Tetragonal Ni8Te from first principles

The starting structure is a calculated one from the Alexandria database (agm003267192).

Method
VASP relaxed the cell in r2SCAN, with PBE PAW potentials (Ni, Te), a 450 eV cutoff, Gaussian smearing of 0.1 eV. That geometry also served for vdW-DF2 (VASP). A copy was also relaxed with PBEsol (VASP) and the machine-learned potential SevenNet-0.

Computing times, on virtual CPUs of a shared AMD EPYC server
Method | k-points | One run
r2SCAN (VASP) | 10×10×10 | not given
r2SCAN (GPAW) | 10×10×10 | 19 min on 8 CPUs
PBEsol (VASP) | 10×10×10 | not given
vdW-DF2 (VASP) | 10×10×10 | not given
SevenNet-0 | n/a | under 1 s on 1 CPU
PBEsol+DMFT (w2dynamics) | 10×10×10 | not given
One run is the wall time to compute the 9-atom cell from scratch, at fixed geometry with those k-points, plus any analysis of its bands, orbitals and charges, which differs between methods. DMFT's k-points and times are for primitive cells, which can have fewer atoms, and one run covers its bands and all the iterations of its loop.

r2SCAN tends to overstate a metal's moments. vdW-DF2 is the second nonlocal van der Waals functional, made for molecules. The density of states is a broadened average over interpolated bands, and can be 20% or more from the value at the Fermi level itself. The spins were started parallel, and another order may lie lower. The k-mesh alone can make changes of about 3% in the density of states, so its trend here is hardly resolved.

Structure
The crystal is tetragonal, I4/mmm (No. 139), with a = 7.574 Å, c = 3.612 Å. Its sites are Ni 8h (0.327, 0.327, 0), 8i (0, 0.341, 0); Te 2a (0, 0, 0).

Properties
Property | Method and value
Formation energy (eV/atom) | r2SCAN gives 0.061, PBEsol gives −0.002, SevenNet-0 gives 0.017
Spin moment per atom (μB) | r2SCAN gives 0.42, PBEsol gives 0.17, vdW-DF2 gives 0.15
Volume per atom (Å³) | r2SCAN gives 11.51, PBEsol gives 11.29, SevenNet-0 gives 11.68
Bulk modulus (GPa) | SevenNet-0 gives 191
Density of states at E_F (states/eV per atom) | r2SCAN gives 1.14, PBEsol gives 1.46, vdW-DF2 gives 1.48

It has no band gap in r2SCAN, and the states at the Fermi level are mainly Ni d. In Quantum ESPRESSO, PBEsol gives a formation energy of 0.040 eV/atom (while in VASP it gives −0.002 eV/atom). Dynamical mean-field theory (PBEsol+DMFT in w2dynamics; U = 8.5 eV and J = 0.93 eV on Ni d; a static U of 2 eV on Te p) describes the paramagnet at 600 K. Such results depend on U and J, and some true Mott insulators stay metals. The paramagnet is a Fermi liquid. It has a mass enhancement of 2.0 and no large unscreened d moment.

Stability
At 0 K, SevenNet-0 finds no imaginary vibration in a supercell of 72 atoms. In r2SCAN it is unstable against its elements.